Relaxed structures: PdAg3

In PdAg3, one Ag atom in 18 was replaced by Li, Zn or Pt. All runs used one cell of 24 atoms, in which the atoms and the lattice relaxed.

PdAg3 (P63/mmc), relaxed in HSE06:
{"group": "P6_3/mmc", "cell": {"a": 5.76, "c": 4.718}, "sites": [["Ag", "6h", 0.1681, 0.3362, 0.75], ["Pd", "2c", "1/3", "2/3", 0.25]]}

Li substituting for Ag in PdAg3 (P63/mmc), 1 in 18, relaxed in r2SCAN:
24
Lattice="5.7057 0 4.6776 -2.8512 4.9452 4.6756 -2.8512 -4.9452 4.6756" pbc="T T T"
Ag 0.002 -1.66 3.516
Ag -1.436 0.83 3.507
Ag 1.447 0.852 3.508
Ag -2.851 -3.279 5.845
Ag 4.269 -0.829 5.846
Pd -2.851 1.646 5.845
Ag 0.007 1.661 5.844
Pd 2.85 1.656 5.83
Ag -1.414 4.116 5.845
Pd 0.005 -3.289 5.862
Ag -1.429 -0.835 5.864
Ag 1.429 -0.829 5.865
Ag 1.408 -4.094 8.184
Li 0.002 -1.707 8.184
Pd -2.83 -1.646 8.182
Pd 2.834 -1.646 8.185
Ag -4.266 0.83 8.182
Ag -1.425 0.818 8.183
Ag 1.429 0.818 8.184
Pd 0.002 3.301 8.184
Ag 2.853 3.286 8.176
Ag -1.425 -0.829 10.502
Ag 1.433 -0.835 10.503
Ag -0.003 1.661 10.523

Li substituting for Ag in PdAg3 (P63/mmc), 1 in 18, relaxed in PBEsol:
24
Lattice="5.6418 0 4.6301 -2.8192 4.8912 4.628 -2.8192 -4.8912 4.628" pbc="T T T"
Ag 0.002 -1.64 3.48
Ag -1.418 0.82 3.472
Ag 1.429 0.841 3.472
Pd 0.004 -3.255 5.799
Ag -2.819 -3.245 5.785
Ag -1.413 -0.824 5.804
Ag 1.413 -0.819 5.804
Ag 4.223 -0.819 5.787
Pd -2.819 1.628 5.785
Ag 0.006 1.641 5.785
Pd 2.819 1.636 5.773
Ag -1.399 4.072 5.786
Ag 1.394 -4.051 8.1
Li 0.002 -1.677 8.1
Pd -2.803 -1.629 8.098
Pd 2.807 -1.629 8.102
Ag -4.22 0.82 8.098
Ag -1.408 0.809 8.099
Ag 1.413 0.809 8.101
Pd 0.002 3.265 8.1
Ag 2.821 3.251 8.093
Ag -1.409 -0.819 10.396
Ag 1.417 -0.824 10.396
Ag -0.002 1.641 10.415

Li substituting for Ag in PdAg3 (P63/mmc), 1 in 18, relaxed in HSE06:
24
Lattice="5.7434 0 4.7047 -2.8703 4.9825 4.703 -2.8703 -4.9825 4.703" pbc="T T T"
Ag 0 -1.676 3.536
Ag -1.448 0.837 3.527
Ag 1.456 0.855 3.528
Ag -2.87 -3.301 5.879
Pd 0.005 -3.311 5.897
Ag -1.442 -0.84 5.896
Ag 1.44 -0.833 5.897
Ag 4.295 -0.835 5.881
Pd -2.87 1.659 5.879
Ag 0.005 1.677 5.878
Pd 2.868 1.672 5.862
Ag -1.421 4.148 5.879
Ag 1.417 -4.128 8.232
Pd -2.848 -1.66 8.229
Li 0.002 -1.733 8.231
Pd 2.851 -1.66 8.234
Ag -4.292 0.837 8.231
Ag -1.437 0.827 8.231
Ag 1.44 0.827 8.231
Pd 0.002 3.326 8.231
Ag 2.873 3.307 8.224
Ag -1.437 -0.833 10.566
Ag 1.445 -0.84 10.567
Ag -0.002 1.677 10.584

Zn substituting for Ag in PdAg3 (P63/mmc), 1 in 18, relaxed in r2SCAN:
24
Lattice="5.6616 0 4.6798 -2.8305 4.9825 4.6795 -2.8305 -4.9825 4.6795" pbc="T T T"
Ag -0.027 -1.694 3.518
Ag -1.44 0.822 3.497
Ag 1.417 0.801 3.51
Ag -2.83 -3.296 5.849
Pd -2.83 1.674 5.849
Ag -0.004 1.697 5.843
Pd 2.829 1.72 5.776
Ag -1.398 4.16 5.842
Pd 0.002 -3.263 5.923
Ag -1.42 -0.814 5.854
Ag 1.413 -0.809 5.863
Ag 4.229 -0.822 5.857
Ag 1.414 -4.181 8.189
Zn 0 -1.781 8.189
Pd -2.725 -1.678 8.183
Pd 2.726 -1.678 8.196
Ag -4.221 0.822 8.202
Ag -1.409 0.823 8.2
Ag 1.41 0.823 8.179
Pd 0 3.309 8.189
Ag 2.858 3.289 8.181
Ag -1.413 -0.809 10.515
Ag 1.421 -0.814 10.524
Ag 0.004 1.697 10.536

Zn substituting for Ag in PdAg3 (P63/mmc), 1 in 18, relaxed in PBEsol:
24
Lattice="5.6015 0 4.6332 -2.8011 4.9212 4.6336 -2.8011 -4.9212 4.6336" pbc="T T T"
Ag -0.022 -1.668 3.483
Ag -1.421 0.813 3.465
Ag 1.404 0.798 3.475
Pd 2.799 1.689 5.731
Ag -2.801 -3.259 5.792
Ag -1.405 -0.806 5.798
Ag 1.399 -0.802 5.805
Ag 4.187 -0.813 5.797
Pd -2.801 1.652 5.792
Ag -0.004 1.671 5.786
Ag -1.387 4.108 5.786
Pd 0.001 -3.232 5.852
Ag 1.397 -4.123 8.108
Pd -2.717 -1.655 8.102
Zn 0 -1.738 8.108
Pd 2.716 -1.655 8.115
Ag -4.181 0.813 8.119
Ag -1.395 0.811 8.118
Ag 1.394 0.811 8.099
Pd 0 3.27 8.108
Ag 2.822 3.253 8.101
Ag -1.4 -0.802 10.412
Ag 1.404 -0.806 10.419
Ag 0.003 1.671 10.431

Zn substituting for Ag in PdAg3 (P63/mmc), 1 in 18, relaxed in HSE06:
24
Lattice="5.7003 0 4.7068 -2.8498 5.0182 4.7063 -2.8498 -5.0182 4.7063" pbc="T T T"
Ag -0.028 -1.709 3.538
Ag -1.451 0.829 3.516
Ag 1.427 0.804 3.529
Pd 2.848 1.733 5.807
Ag -2.85 -3.315 5.883
Ag -1.432 -0.819 5.886
Ag 1.426 -0.814 5.895
Ag 4.257 -0.829 5.89
Pd -2.85 1.686 5.883
Ag -0.002 1.712 5.876
Ag -1.406 4.189 5.876
Pd 0.002 -3.286 5.96
Ag 1.423 -4.214 8.237
Zn 0 -1.802 8.236
Pd -2.741 -1.69 8.23
Pd 2.742 -1.69 8.243
Ag -4.249 0.829 8.25
Ag -1.422 0.832 8.247
Ag 1.422 0.832 8.226
Pd 0 3.333 8.236
Ag 2.878 3.309 8.228
Ag -1.425 -0.814 10.578
Ag 1.433 -0.819 10.587
Ag 0.003 1.712 10.597

Pt substituting for Ag in PdAg3 (P63/mmc), 1 in 18, relaxed in r2SCAN:
24
Lattice="5.7278 0 4.6839 -2.8638 4.9267 4.6838 -2.8638 -4.9267 4.6838" pbc="T T T"
Ag 0.005 -1.651 3.509
Ag -1.449 0.829 3.513
Ag 1.447 0.844 3.518
Pd 2.861 1.654 5.839
Ag -2.864 -3.287 5.855
Pd 0.003 -3.272 5.871
Ag -1.433 -0.841 5.865
Ag 1.433 -0.834 5.866
Ag 4.28 -0.826 5.856
Pd -2.864 1.635 5.855
Ag -0.01 1.654 5.855
Ag -1.416 4.101 5.854
Ag 1.417 -4.083 8.192
Pd -2.855 -1.639 8.193
Pt 0 -1.649 8.197
Pd 2.855 -1.639 8.201
Ag -4.279 0.829 8.197
Ag -1.434 0.813 8.202
Ag 1.434 0.813 8.192
Pd 0 3.294 8.197
Ag 2.86 3.275 8.2
Ag -1.432 -0.834 10.527
Ag 1.433 -0.841 10.528
Ag 0.01 1.654 10.538

Pt substituting for Ag in PdAg3 (P63/mmc), 1 in 18, relaxed in PBEsol:
24
Lattice="5.6557 0 4.64 -2.8275 4.8753 4.6397 -2.8275 -4.8753 4.6397" pbc="T T T"
Ag 0.003 -1.635 3.476
Ag -1.428 0.819 3.479
Ag 1.426 0.829 3.483
Ag -2.827 -3.251 5.8
Pd 0.003 -3.236 5.816
Ag -1.415 -0.828 5.807
Ag 1.415 -0.822 5.808
Ag 4.228 -0.816 5.801
Pd -2.827 1.619 5.8
Ag -0.009 1.636 5.8
Pd 2.825 1.639 5.784
Ag -1.4 4.06 5.798
Ag 1.402 -4.046 8.116
Pd -2.816 -1.622 8.116
Pt 0 -1.634 8.12
Pd 2.816 -1.622 8.123
Ag -4.227 0.819 8.121
Ag -1.415 0.805 8.124
Ag 1.416 0.805 8.115
Ag 2.825 3.241 8.123
Pd 0 3.257 8.12
Ag -1.414 -0.822 10.431
Ag 1.416 -0.828 10.433
Ag 0.01 1.636 10.439

Pt substituting for Ag in PdAg3 (P63/mmc), 1 in 18, relaxed in HSE06:
24
Lattice="5.7825 0 4.707 -2.8903 4.9435 4.7059 -2.8903 -4.9435 4.7059" pbc="T T T"
Ag 0.008 -1.652 3.527
Ag -1.465 0.838 3.53
Ag 1.466 0.862 3.536
Ag -2.89 -3.302 5.882
Pd 0.003 -3.289 5.899
Ag -1.444 -0.853 5.9
Ag 1.446 -0.847 5.9
Ag 4.318 -0.835 5.884
Pd -2.89 1.635 5.882
Ag -0.009 1.655 5.884
Pd 2.889 1.654 5.867
Ag -1.426 4.109 5.882
Ag 1.426 -4.082 8.23
Pd -2.882 -1.64 8.232
Pt 0.001 -1.645 8.236
Pd 2.885 -1.64 8.24
Ag -4.315 0.838 8.234
Ag -1.446 0.817 8.241
Ag 1.448 0.817 8.231
Pd 0.001 3.313 8.236
Ag 2.885 3.291 8.239
Ag 1.447 -0.853 10.572
Ag -1.444 -0.847 10.572
Ag 0.011 1.655 10.588
